Relaxed structures: WMoS2Se2

One point defect at a time was put into WMoS2Se2: S vacancy (site 2 of 4); S vacancy (site 4 of 4); Mo vacancy (next to 3 S and 3 Se). The perfect cell has 36 atoms. Its lattice was held, and the atoms relaxed.

WMoS2Se2 (P3m1), relaxed in PBE+D3(BJ) (VASP):
{"group": "P3m1", "cell": {"a": 3.214, "c": 24.858}, "sites": [["Mo", "1a", 0, 0, 0.3773], ["Mo", "1b", "1/3", "2/3", 0.6274], ["S", "1a", 0, 0, 0.6889], ["S", "1b", "1/3", "2/3", 0.3152], ["S", "1b", "1/3", "2/3", 0.4394], ["S", "1b", "1/3", "2/3", 0.8057], ["Se", "1a", 0, 0, 0.0587], ["Se", "1a", 0, 0, 0.1965], ["Se", "1a", 0, 0, 0.5586], ["Se", "1b", "1/3", "2/3", 0.937], ["W", "1a", 0, 0, 0.8677], ["W", "1b", "1/3", "2/3", 0.1276]]}

A neutral S vacancy (site 2 of 4) in WMoS2Se2 (P3m1), 36-atom cell, spin-polarized, relaxed in PBE+D3(BJ) (VASP):
{"group": "P31m", "cell": {"a": 5.567, "c": 24.858}, "sites": [["Mo", "1a", 0, 0, 0.6281], ["Mo", "2b", "1/3", "2/3", 0.628], ["Mo", "3c", 0, 0.3372, 0.3772], ["S", "1a", 0, 0, 0.4361], ["S", "1a", 0, 0, 0.8054], ["S", "2b", "1/3", "2/3", 0.315], ["S", "2b", "1/3", "2/3", 0.4398], ["S", "2b", "1/3", "2/3", 0.8054], ["S", "3c", 0, 0.3335, 0.6894], ["Se", "1a", 0, 0, 0.9366], ["Se", "2b", "1/3", "2/3", 0.9366], ["Se", "3c", 0, 0.3328, 0.5591], ["Se", "3c", 0, 0.3328, 0.1968], ["Se", "3c", 0, 0.3335, 0.0589], ["W", "1a", 0, 0, 0.1277], ["W", "2b", "1/3", "2/3", 0.1278], ["W", "3c", 0, 0.3333, 0.8673]]}

A neutral S vacancy (site 4 of 4) in WMoS2Se2 (P3m1), 36-atom cell, relaxed in PBE+D3(BJ) (VASP):
{"group": "P31m", "cell": {"a": 5.567, "c": 24.858}, "sites": [["Mo", "1a", 0, 0, 0.6278], ["Mo", "2b", "1/3", "2/3", 0.6279], ["Mo", "3c", 0, 0.3333, 0.3776], ["S", "1a", 0, 0, 0.3154], ["S", "1a", 0, 0, 0.4397], ["S", "2b", "1/3", "2/3", 0.3154], ["S", "2b", "1/3", "2/3", 0.4397], ["S", "2b", "1/3", "2/3", 0.8054], ["S", "3c", 0, 0.3329, 0.6894], ["Se", "1a", 0, 0, 0.9362], ["Se", "2b", "1/3", "2/3", 0.9354], ["Se", "3c", 0, 0.3332, 0.0587], ["Se", "3c", 0, 0.3334, 0.559], ["Se", "3c", 0, 0.3334, 0.1965], ["W", "1a", 0, 0, 0.1277], ["W", "2b", "1/3", "2/3", 0.1276], ["W", "3c", 0, 0.3266, 0.8669]]}

A neutral Mo vacancy (next to 3 S and 3 Se) in WMoS2Se2 (P3m1), 36-atom cell, relaxed in PBE+D3(BJ) (VASP):
{"group": "P31m", "cell": {"a": 5.567, "c": 24.858}, "sites": [["Mo", "2b", "1/3", "2/3", 0.6329], ["Mo", "3c", 0, 0.3337, 0.3765], ["S", "1a", 0, 0, 0.3145], ["S", "1a", 0, 0, 0.4387], ["S", "1a", 0, 0, 0.8048], ["S", "2b", "1/3", "2/3", 0.3144], ["S", "2b", "1/3", "2/3", 0.4387], ["S", "2b", "1/3", "2/3", 0.8046], ["S", "3c", 0, 0.3396, 0.69], ["Se", "1a", 0, 0, 0.9359], ["Se", "2b", "1/3", "2/3", 0.936], ["Se", "3c", 0, 0.3288, 0.5615], ["Se", "3c", 0, 0.3333, 0.1958], ["Se", "3c", 0, 0.3333, 0.058], ["W", "1a", 0, 0, 0.1269], ["W", "2b", "1/3", "2/3", 0.1269], ["W", "3c", 0, 0.3337, 0.8666]]}
